Relaxed structures: HfZr5N6

The amount of C in HfZr5N6 was varied, by putting it in place of one N atom (site 1 of 3) in cells of 36 and 12 atoms. In each cell the atoms and the lattice relaxed.

C substituting for N (site 1 of 3) in HfZr5N6 (P-6m2), 5.56% C, relaxed in r2SCAN (VASP):
{"group": "P31m", "cell": {"a": 5.512, "c": 16.456}, "sites": [["C", "1a", 0, 0, 0.9997], ["Hf", "3c", 0, 0.6666, 0.5837], ["N", "1a", 0, 0, 0.1684], ["N", "1a", 0, 0, 0.3349], ["N", "1a", 0, 0, 0.5022], ["N", "1a", 0, 0, 0.6638], ["N", "1a", 0, 0, 0.8309], ["N", "2b", "1/3", "2/3", 0.1678], ["N", "2b", "1/3", "2/3", 0.3346], ["N", "2b", "1/3", "2/3", 0.5022], ["N", "2b", "1/3", "2/3", 0.6641], ["N", "2b", "1/3", "2/3", 0.8315], ["N", "2b", "1/3", "2/3", 0.9997], ["Zr", "3c", 0, 0.3331, 0.7487], ["Zr", "3c", 0, 0.3334, 0.4172], ["Zr", "3c", 0, 0.3342, 0.0824], ["Zr", "3c", 0, 0.6658, 0.9171], ["Zr", "3c", 0, 0.6669, 0.2509]]}

C substituting for N (site 1 of 3) in HfZr5N6 (P-6m2), 5.56% C, relaxed in PBEsol (VASP):
{"group": "P31m", "cell": {"a": 5.477, "c": 16.317}, "sites": [["C", "1a", 0, 0, 0.9998], ["Hf", "3c", 0, 0.6666, 0.5836], ["N", "1a", 0, 0, 0.1682], ["N", "1a", 0, 0, 0.3348], ["N", "1a", 0, 0, 0.5019], ["N", "1a", 0, 0, 0.6642], ["N", "1a", 0, 0, 0.8312], ["N", "2b", "1/3", "2/3", 0.1678], ["N", "2b", "1/3", "2/3", 0.3345], ["N", "2b", "1/3", "2/3", 0.5019], ["N", "2b", "1/3", "2/3", 0.6645], ["N", "2b", "1/3", "2/3", 0.8316], ["N", "2b", "1/3", "2/3", 0.9998], ["Zr", "3c", 0, 0.3331, 0.7489], ["Zr", "3c", 0, 0.3334, 0.4173], ["Zr", "3c", 0, 0.3345, 0.0827], ["Zr", "3c", 0, 0.6655, 0.9169], ["Zr", "3c", 0, 0.6669, 0.2507]]}

C substituting for N (site 1 of 3) in HfZr5N6 (P-6m2), 16.7% C, relaxed in r2SCAN (VASP):
12
Lattice="1.5966 0 2.7654 -3.1932 0 0 0 -16.5093 0" pbc="T T T"
Zr 0 -15.15 0
Hf 0 -9.64 0
Zr 0 -4.153 0
C -1.597 -16.504 0.922
N -1.597 -13.681 0.922
N -1.597 -10.946 0.922
N -1.597 -8.289 0.922
N -1.597 -5.541 0.922
N -1.597 -2.82 0.922
Zr 0 -12.349 1.844
Zr 0 -6.885 1.844
Zr 0 -1.352 1.844

C substituting for N (site 1 of 3) in HfZr5N6 (P-6m2), 16.7% C, relaxed in PBEsol (VASP):
12
Lattice="1.5861 0 2.7472 -3.1722 0 0 0 -16.3672 0" pbc="T T T"
Zr 0 -15.012 0
Hf 0 -9.551 0
Zr 0 -4.11 0
C -1.586 -16.363 0.916
N -1.586 -13.568 0.916
N -1.586 -10.859 0.916
N -1.586 -8.213 0.916
N -1.586 -5.491 0.916
N -1.586 -2.79 0.916
Zr 0 -12.25 1.831
Zr 0 -6.829 1.831
Zr 0 -1.349 1.831

C substituting for N (site 1 of 3) in HfZr5N6 (P-6m2), 16.7% C, relaxed in optB88-vdW (CP2K):
12
Lattice="1.6035 0 2.7774 -3.207 0 0 0 -16.6076 0" pbc="T T T"
Zr 0 -15.235 0
Hf 0 -9.694 0
Zr 0 -4.171 0
C -1.604 -16.602 0.926
N -1.604 -13.764 0.926
N -1.604 -11.006 0.926
N -1.604 -8.345 0.926
N -1.604 -5.575 0.926
N -1.604 -2.832 0.926
Zr 0 -12.428 1.852
Zr 0 -6.933 1.852
Zr 0 -1.364 1.852
